Orthorhombic AlIn2GaTe3Se from first principles

This crystal was modelled from In3GaTe3Se (Immm; itself made from InTe by substitution) by replacing 33.3% of the In by Al in an ordered pattern.

The geometry is from r2SCAN (VASP, 450 eV cutoff) under symmetry constraints. Values from PBEsol (GPAW) and the machine-learned potential SevenNet-l3i5 follow a separate relaxation.

Computing times, on virtual CPUs of a shared Intel Xeon server
Method | k-points | One run
r2SCAN (VASP) | 8×8×8 | not given
r2SCAN (GPAW) | 8×8×8 | 5.6 min on 8 CPUs
PBEsol (GPAW) | 8×8×8 | 3.1 min on 6 CPUs
LAK (VASP) | 8×8×8 | not given
SevenNet-l3i5 | n/a | under 1 s on 1 CPU
One run is the wall time to compute the 8-atom cell from scratch, at fixed geometry with those k-points, plus any analysis of its bands, orbitals and charges, which differs between methods.

A machine-learned potential finds that this structure, once disturbed, distorts and gains at least 57 meV per atom. The density of states is a broadened average over interpolated bands, and can be 20% or more from the value at the Fermi level itself.

The crystal is orthorhombic (Immm). Its primitive cell in POSCAR format:
AlIn2GaTe3Se
1.0
-3.0102 3.0179 5.9102
3.0102 -3.0179 5.9102
3.0102 3.0179 -5.9102
Ga Se Al In Te
1 1 1 2 3
Direct
0.5 0.5 0
0 0.5 0.5
0 0 0
0.7607 0.2607 0.5
0.2393 0.7393 0.5
0.761 0.761 0
0.5 0 0.5
0.239 0.239 0

Formation energy (eV/atom): r2SCAN gives −0.316, PBEsol gives −0.270, SevenNet-l3i5 gives −0.263
Volume per atom (Å³): r2SCAN gives 26.85, PBEsol gives 25.83, SevenNet-l3i5 gives 27.88
Bulk modulus (GPa): SevenNet-l3i5 gives 38
Density of states within 0.4 eV of E_F (states/eV per atom): r2SCAN gives 0.36, PBEsol gives 0.37

It has no band gap in r2SCAN.

At 0 K, SevenNet-l3i5 finds it unstable, with imaginary vibration at the zone centre (down to 200i cm⁻¹).